Relaxed structures: TaNbO5

In TaNbO5, one Ta atom in 6 (site 3 of 3) was replaced by Ti or V. All runs used one cell of 42 atoms, in which the atoms and the lattice relaxed.

Ti substituting for Ta (site 3 of 3) in TaNbO5 (P1), 1 in 6, spin-polarized, relaxed in r2SCAN:
42
Lattice="6.334 -3.5161 0.0056 2.5533 3.5148 6.0381 -3.7718 -7.0174 6.0228" pbc="T T T"
O 5.071 -3.518 0.767
O 2.536 -0.019 1.786
O 2.592 -3.517 2.049
O 0.435 -1.629 2.107
Ta 0.835 -3.517 2.573
Nb 1.339 0.019 3.2
O 5.892 -3.504 4.069
O 2.074 -5.651 4.316
O 0.129 -3.515 4.323
O 2.07 -1.368 4.316
O 2.126 1.331 4.33
O 3.291 -3.508 5.586
Ta -1.017 -7.042 5.828
O 4.425 -5.562 5.799
O -1.912 -4.958 5.815
Ta 5.293 -3.514 5.833
O 4.398 -1.436 5.82
O 4.423 1.44 5.826
Nb 5.706 -0.003 6.07
Ta 2.324 -8.889 6.225
O 0.38 -8.449 6.236
Nb 2.27 -5.166 6.178
Nb -0.678 -3.492 6.175
O 6.69 -2.082 6.228
Ta 2.284 -1.865 6.178
Nb 2.274 1.866 6.171
O 0.357 -5.619 6.267
O 0.355 -1.403 6.257
O 2.444 -7.013 6.814
O 1.275 -3.502 6.8
O 2.418 0.004 6.84
O 5.105 -3.49 7.815
O -1.27 -3.493 8.045
O 3.008 -8.911 8.13
O 3.008 -5.117 8.133
O 2.988 -1.886 8.131
Ti 3.342 -6.991 8.568
Nb 3.914 -3.553 9.244
O 2.13 -3.505 10.103
O 2.66 -7.015 10.313
O 4.686 -4.841 10.377
O -0.469 -3.507 11.613

Ti substituting for Ta (site 3 of 3) in TaNbO5 (P1), 1 in 6, spin-polarized, relaxed in PBEsol:
42
Lattice="6.3147 -3.4958 0.0114 2.5529 3.4978 6.0351 -3.758 -6.9826 6.0136" pbc="T T T"
O 5.07 -3.501 0.803
O 2.531 -0.015 1.776
O 2.6 -3.499 2.045
O 0.436 -1.619 2.104
Ta 0.84 -3.501 2.573
Nb 1.334 0.02 3.195
O 5.883 -3.484 4.07
O 2.068 -5.615 4.311
O 0.135 -3.495 4.325
O 2.067 -1.365 4.307
O 2.125 1.315 4.334
O 3.279 -3.49 5.549
Ta -1.033 -7.002 5.822
O 4.408 -5.53 5.807
O -1.905 -4.946 5.816
Ta 5.266 -3.496 5.837
O 4.384 -1.429 5.824
O 4.407 1.441 5.834
Nb 5.719 0.001 6.084
Ta 2.319 -8.843 6.217
O 0.37 -8.425 6.228
Nb 2.274 -5.136 6.168
Nb -0.642 -3.48 6.18
O 6.667 -2.05 6.224
Ta 2.285 -1.854 6.167
O 0.349 -1.419 6.245
Nb 2.279 1.86 6.168
O 0.349 -5.565 6.253
O 2.423 -6.973 6.813
O 1.295 -3.486 6.823
O 2.398 0.004 6.847
O 5.101 -3.467 7.805
O -1.254 -3.478 8.035
O 3.006 -8.858 8.13
O 3.01 -5.089 8.126
O 2.988 -1.877 8.128
Ti 3.339 -6.954 8.565
Nb 3.908 -3.532 9.234
O 2.138 -3.488 10.093
O 2.671 -6.975 10.311
O 4.685 -4.806 10.374
O -0.472 -3.489 11.562

V substituting for Ta (site 3 of 3) in TaNbO5 (P1), 1 in 6, relaxed in r2SCAN:
42
Lattice="6.3335 -3.4404 -0.0557 2.5204 3.4856 6.0258 -3.8356 -6.8779 6.0111" pbc="T T T"
O 5.139 -3.447 0.8
O 2.467 -0.02 1.758
O 2.635 -3.453 1.907
O 0.422 -1.657 2.089
Ta 0.886 -3.54 2.686
Nb 1.262 -0.056 3.145
O 5.831 -3.451 4.008
O 1.876 -5.011 4.073
O 1.893 -1.762 4.119
O -0.281 -3.454 4.217
O 2.164 -7.724 4.476
O 2.146 0.939 4.458
O 4.34 -1.248 5.644
O 3.368 -3.409 5.702
Ta -1.13 -6.874 5.765
O 4.293 -5.556 5.772
Ta 5.345 -3.394 5.815
O 4.383 1.502 5.781
Nb 2.234 -5.082 5.932
O -2.002 -4.885 5.951
Ta 2.288 -1.756 6
Nb -0.694 -3.465 6.052
O 6.65 -1.937 6.131
Nb 5.707 0.077 6.128
Ta 2.246 -8.66 6.204
O 0.293 -8.319 6.159
O 0.298 -5.47 6.172
O 0.321 -1.37 6.223
Nb 2.289 1.855 6.174
O 1.282 -3.426 6.603
O 2.3 -6.804 6.919
O 2.408 -0.005 6.917
O 5.127 -3.352 7.804
O 2.912 -8.682 8.13
O 2.964 -1.86 8.073
O 2.999 -4.983 8.178
O -1.407 -3.426 8.22
V 3.312 -6.821 8.533
Nb 3.776 -3.451 9.068
O 2.002 -3.333 10.053
O 2.9 -6.833 10.186
O -0.637 -3.365 11.457

V substituting for Ta (site 3 of 3) in TaNbO5 (P1), 1 in 6, relaxed in PBEsol:
42
Lattice="6.3255 -3.4227 -0.0476 2.5196 3.4579 6.0172 -3.818 -6.8334 6.0015" pbc="T T T"
O 5.146 -3.427 0.826
O 2.47 -0.019 1.753
O 2.645 -3.434 1.896
O 0.421 -1.64 2.085
Ta 0.902 -3.512 2.701
Nb 1.251 -0.066 3.139
O 5.829 -3.435 4.006
O 1.872 -4.965 4.06
O 1.872 -1.803 4.085
O -0.293 -3.437 4.218
O 2.173 -7.634 4.495
O 2.153 0.867 4.483
O 4.335 -1.254 5.633
O 3.356 -3.392 5.671
Ta -1.138 -6.831 5.763
O 4.293 -5.507 5.781
Ta 5.321 -3.386 5.818
O 4.371 1.489 5.781
Nb 2.244 -5.059 5.924
O -1.995 -4.861 5.948
Ta 2.292 -1.737 5.975
O 0.299 -8.277 6.145
Nb -0.66 -3.438 6.061
O 6.644 -1.923 6.12
Nb 5.725 0.068 6.122
Ta 2.264 -8.606 6.2
O 0.302 -5.42 6.167
O 0.32 -1.388 6.205
Nb 2.293 1.835 6.172
O 1.306 -3.408 6.611
O 2.291 -6.762 6.936
O 2.4 -0.011 6.934
O 5.134 -3.339 7.789
O 2.93 -8.631 8.132
O 2.977 -1.858 8.055
O 3.009 -4.954 8.168
O -1.378 -3.402 8.187
V 3.33 -6.779 8.526
Nb 3.776 -3.42 9.064
O 2.024 -3.311 10.042
O 2.929 -6.794 10.183
O -0.634 -3.351 11.404
